Relaxed structures: Ga4AlN4P

One point defect at a time was put into Ga4AlN4P: P vacancy; N-on-P antisite; Al-on-P antisite. The perfect cell has 50 atoms. Its lattice was held, and the atoms relaxed.

Ga4AlN4P (Imm2), relaxed in r2SCAN:
{"group": "Imm2", "cell": {"a": 3.312, "b": 3.321, "c": 23.216}, "sites": [["Al", "2a", 0, 0, 0.183], ["Ga", "2a", 0, 0, 0.0001], ["Ga", "2a", 0, 0, 0.408], ["Ga", "2a", 0, 0, 0.5924], ["Ga", "2a", 0, 0, 0.8147], ["N", "2b", 0, 0.5, 0.0466], ["N", "2b", 0, 0.5, 0.4543], ["N", "2b", 0, 0.5, 0.6396], ["N", "2b", 0, 0.5, 0.8622], ["P", "2b", 0, 0.5, 0.2492]]}

Ga4AlN4P (Imm2), relaxed in PBEsol:
{"group": "Imm2", "cell": {"a": 3.301, "b": 3.311, "c": 23.344}, "sites": [["Al", "2a", 0, 0, 0.1827], ["Ga", "2a", 0, 0, 0.0001], ["Ga", "2a", 0, 0, 0.408], ["Ga", "2a", 0, 0, 0.5924], ["Ga", "2a", 0, 0, 0.815], ["N", "2b", 0, 0.5, 0.0465], ["N", "2b", 0, 0.5, 0.4543], ["N", "2b", 0, 0.5, 0.6394], ["N", "2b", 0, 0.5, 0.8622], ["P", "2b", 0, 0.5, 0.2493]]}

A neutral P vacancy in Ga4AlN4P (Imm2), 50-atom cell, relaxed in r2SCAN:
49
Lattice="-6.6233 3.3215 0 -3.3116 -6.643 0 4.9675 1.6607 11.608" pbc="T T T"
Ga -6.619 -3.328 0.008
Ga -3.316 0.006 0.008
Ga 0 0 0.003
N -3.293 -4.973 1.073
N -6.629 -1.656 1.082
N -3.306 -1.666 1.082
N -6.642 1.652 1.073
N -3.312 1.661 1.103
Ga -4.936 -4.979 2.131
Ga -4.967 -1.661 2.131
Ga -4.999 1.657 2.131
Ga -8.278 -1.65 2.157
Ga -1.656 -1.671 2.157
N -4.949 -3.312 3.23
N -4.986 -0.009 3.23
N -1.624 -0.002 3.232
N -4.999 3.323 3.232
N -1.656 -3.321 3.3
Al -3.305 0.232 4.163
Al -3.318 3.09 4.163
Al -3.33 -3.234 4.278
Al -6.605 -0.087 4.278
Al 0 0 4.277
P -6.69 -1.904 5.775
P 0.307 -1.713 5.828
P -3.245 -1.417 5.775
P -0.307 1.713 5.828
Ga -4.967 -1.661 7.304
Ga -1.517 -1.641 7.285
Ga 1.517 1.641 7.285
Ga -4.55 1.658 7.353
Ga -2.074 1.664 7.353
N -1.656 -3.321 8.358
N -4.964 -0.034 8.422
N -1.65 -0.031 8.422
N 1.65 0.031 8.422
N -1.659 3.356 8.422
Ga 0 -3.318 9.447
Ga 0 3.318 9.447
Ga -3.306 -0.046 9.484
Ga 0 0 9.46
Ga 3.306 0.046 9.484
N -0.003 -1.665 10.547
N -3.312 1.661 10.526
N 0.003 1.665 10.547
N -3.305 -1.688 10.57
N 3.305 1.688 10.57
Ga 1.662 -1.659 11.59
Ga -1.662 1.659 11.59

A neutral P vacancy in Ga4AlN4P (Imm2), 50-atom cell, relaxed in PBEsol:
49
Lattice="-6.6028 3.3112 0 -3.3014 -6.6225 0 4.9521 1.6556 11.672" pbc="T T T"
Ga -6.598 -3.317 0.011
Ga -3.306 0.006 0.011
Ga 0 0 0.004
N -3.282 -4.958 1.076
N -3.296 -1.662 1.085
N -6.609 -1.65 1.085
N -6.622 1.647 1.076
N -3.301 1.656 1.11
Ga -4.92 -4.963 2.145
Ga -4.952 -1.656 2.144
Ga -4.984 1.652 2.145
Ga -1.652 -1.664 2.169
Ga -8.252 -1.647 2.169
N -4.933 -3.298 3.245
N -4.971 -0.013 3.245
N -1.621 -0.006 3.247
N -4.982 3.317 3.247
N -1.651 -3.311 3.315
Al -3.296 0.267 4.196
Al -3.306 3.044 4.196
Al -3.321 -3.216 4.295
Al -6.584 -0.095 4.295
Al 0 0 4.288
P -6.669 -1.909 5.809
P -3.236 -1.402 5.809
P 0.316 -1.709 5.858
P -0.316 1.709 5.858
Ga -1.509 -1.636 7.329
Ga 1.509 1.636 7.329
Ga -4.952 -1.656 7.353
Ga -4.533 1.654 7.398
Ga -2.07 1.658 7.398
N -1.651 -3.311 8.401
N -4.952 -0.032 8.467
N -1.641 -0.03 8.466
N 1.641 0.03 8.466
N -1.651 3.343 8.467
Ga -0.001 -3.308 9.502
Ga -3.295 -0.046 9.535
Ga 0 0 9.516
Ga 3.295 0.046 9.535
Ga 0.001 3.308 9.502
N -3.295 -1.682 10.626
N -0.004 -1.661 10.604
N -3.301 1.656 10.579
N 0.004 1.661 10.604
N 3.295 1.682 10.626
Ga 1.657 -1.654 11.654
Ga -1.657 1.654 11.654

A neutral N-on-P antisite in Ga4AlN4P (Imm2), 50-atom cell, relaxed in r2SCAN:
50
Lattice="-6.6233 3.3215 0 -3.3116 -6.643 0 4.9675 1.6607 11.608" pbc="T T T"
Ga -3.312 -3.316 0.017
Ga -6.623 -0.005 0.017
Ga 0 0 0.006
N -3.305 -4.989 1.107
N -6.611 -1.665 1.109
N -3.324 -1.656 1.109
N -6.63 1.668 1.107
N -3.312 1.661 1.076
Ga -4.975 -4.977 2.168
Ga -8.258 -1.692 2.19
Ga -4.967 -1.661 2.223
Ga -1.677 -1.629 2.19
Ga -4.96 1.656 2.168
N -5.001 -3.352 3.317
N -1.656 -3.321 3.257
N -4.934 0.031 3.317
N -1.687 0.044 3.315
N -4.936 3.278 3.315
Al -3.313 -3.292 4.25
Al -6.622 -0.03 4.25
Al 0 0 4.258
Al -3.31 0.197 4.459
Al -3.313 3.125 4.459
N -3.312 1.661 5.704
P -6.65 -1.713 5.795
P 0.048 -1.685 5.784
P -3.285 -1.608 5.795
P -0.048 1.685 5.784
Ga -4.778 1.66 7.095
Ga -1.845 1.661 7.095
Ga -4.967 -1.661 7.294
Ga -1.624 -1.663 7.309
Ga 1.624 1.663 7.309
N -4.922 0.038 8.335
N -1.689 0.039 8.334
N 1.689 -0.039 8.334
N -1.701 3.284 8.335
N -1.656 -3.321 8.404
Ga 0.031 -3.299 9.43
Ga 0 0 9.396
Ga -0.031 3.299 9.43
Ga -3.308 0.007 9.453
Ga 3.308 -0.007 9.453
N -3.32 -1.668 10.524
N 0.004 -1.647 10.522
N -0.004 1.647 10.522
N 3.32 1.668 10.524
N -3.312 1.661 10.555
Ga -1.652 -1.661 11.6
Ga 1.652 1.661 11.6

A neutral N-on-P antisite in Ga4AlN4P (Imm2), 50-atom cell, relaxed in PBEsol:
50
Lattice="-6.6028 3.3112 0 -3.3014 -6.6225 0 4.9521 1.6556 11.672" pbc="T T T"
Ga -3.302 -3.306 0.017
Ga -6.603 -0.005 0.017
Ga 0 0 0.006
N -3.295 -4.974 1.113
N -6.59 -1.66 1.114
N -3.314 -1.651 1.114
N -6.609 1.663 1.113
N -3.301 1.656 1.08
Ga -4.961 -4.962 2.181
Ga -8.232 -1.688 2.202
Ga -4.952 -1.656 2.236
Ga -1.672 -1.623 2.202
Ga -4.943 1.65 2.181
N -4.99 -3.341 3.334
N -1.651 -3.311 3.269
N -4.915 0.03 3.334
N -1.685 0.043 3.332
N -4.917 3.268 3.332
Al -3.303 -3.282 4.269
Al -6.602 -0.029 4.269
Al 0 0 4.28
Al -3.3 0.197 4.486
Al -3.303 3.115 4.486
N -3.301 1.656 5.743
P -6.63 -1.703 5.829
P 0.043 -1.68 5.817
P -3.275 -1.608 5.829
P -0.043 1.68 5.817
Ga -4.763 1.655 7.134
Ga -1.84 1.656 7.134
Ga -4.952 -1.656 7.339
Ga -1.62 -1.658 7.355
Ga 1.62 1.658 7.355
N -4.908 0.039 8.378
N -1.683 0.04 8.377
N 1.683 -0.04 8.377
N -1.695 3.272 8.378
N -1.651 -3.311 8.451
Ga 0 0 9.447
Ga 0.032 -3.289 9.483
Ga -3.297 0.008 9.504
Ga 3.297 -0.008 9.504
Ga -0.032 3.289 9.483
N -3.31 -1.663 10.58
N 0.004 -1.641 10.579
N -0.004 1.641 10.579
N -3.301 1.656 10.612
N 3.31 1.663 10.58
Ga -1.647 -1.656 11.664
Ga 1.647 1.656 11.664

A neutral Al-on-P antisite in Ga4AlN4P (Imm2), 50-atom cell, relaxed in r2SCAN:
50
Lattice="-6.6233 3.3215 0 -3.3116 -6.643 0 4.9675 1.6607 11.608" pbc="T T T"
Ga -6.618 -3.329 0.013
Ga -3.313 0.002 0.014
Ga -6.611 3.319 0.01
N -3.295 -4.962 1.025
N -3.273 -1.661 1.047
N -6.624 -1.654 1.063
N -6.642 1.653 1.057
N -3.3 1.663 1.066
Ga -4.916 -4.994 2.11
Ga -8.301 -1.615 2.112
Ga -4.923 -1.631 2.074
Ga -4.996 1.641 2.104
Ga -1.633 -1.676 2.154
N -4.831 -3.26 3.139
N -5.026 3.363 3.126
N -4.984 -0.03 3.182
N -1.59 -0.019 3.2
N -1.632 -3.328 3.282
Al -6.567 -3.531 3.746
Al -3.277 0.301 4.035
Al -6.584 -0.143 4.221
Al 0.024 -0.02 4.214
Al -3.287 -3.212 4.266
P -6.67 -2.069 5.747
P -3.204 -1.371 5.746
P 0.423 -1.757 5.767
P -0.203 1.689 5.78
Al -3.77 2.013 5.871
Ga -4.933 -1.713 7.278
Ga -1.494 -1.625 7.276
Ga 1.547 1.655 7.297
Ga -1.891 1.641 7.395
Ga 1.735 -1.686 7.887
N -1.644 -3.305 8.348
N -1.655 -0.021 8.433
N -1.643 3.325 8.433
N -5.016 -0.168 8.536
N 1.592 0.142 8.573
Ga -0.061 -3.369 9.521
Ga -3.296 -0.079 9.516
Ga 3.333 0.059 9.516
Ga 0.013 3.32 9.464
Ga -0.061 0.059 9.557
N -0.012 -1.66 10.541
N -3.319 1.651 10.51
N -3.294 -1.7 10.577
N -0.019 1.703 10.594
N 3.308 1.665 10.609
Ga 1.656 -1.65 11.579
Ga -1.681 1.673 11.606

A neutral Al-on-P antisite in Ga4AlN4P (Imm2), 50-atom cell, relaxed in PBEsol:
50
Lattice="-6.6028 3.3112 0 -3.3014 -6.6225 0 4.9521 1.6556 11.672" pbc="T T T"
Ga -6.595 -3.322 0.023
Ga -3.3 0.008 0.023
Ga -6.59 3.307 0.007
N -3.275 -4.948 1.024
N -3.258 -1.657 1.051
N -6.601 -1.648 1.07
N -6.626 1.646 1.057
N -3.289 1.659 1.099
Ga -4.882 -4.976 2.115
Ga -8.273 -1.604 2.126
Ga -4.904 -1.624 2.08
Ga -4.997 1.638 2.119
Ga -1.629 -1.672 2.17
N -4.808 -3.256 3.148
N -5.017 3.35 3.146
N -4.963 -0.027 3.2
N -1.59 -0.009 3.214
N -1.628 -3.316 3.306
Al -6.546 -3.463 3.763
Al -3.268 0.278 4.062
Al -6.56 -0.144 4.244
Al 0.016 -0.021 4.244
Al -3.279 -3.197 4.296
P -6.661 -2.057 5.783
P 0.42 -1.75 5.811
P -3.195 -1.357 5.789
P -0.249 1.686 5.819
Al -3.741 2.02 5.864
Ga -4.922 -1.711 7.32
Ga -1.482 -1.624 7.324
Ga 1.522 1.649 7.334
Ga -1.907 1.636 7.475
Ga 1.721 -1.697 7.9
N -1.64 -3.299 8.39
N -1.646 -0.027 8.485
N -1.639 3.318 8.483
N -4.99 -0.174 8.576
N 1.598 0.123 8.593
Ga 0.018 3.307 9.516
Ga -0.059 -3.355 9.566
Ga -3.283 -0.084 9.574
Ga -0.05 0.046 9.606
Ga 3.319 0.06 9.567
N -3.279 -1.702 10.64
N -0.012 -1.66 10.605
N -3.305 1.645 10.564
N -0.009 1.692 10.648
N 3.297 1.665 10.665
Ga 1.656 -1.645 11.639
Ga -1.673 1.664 11.664
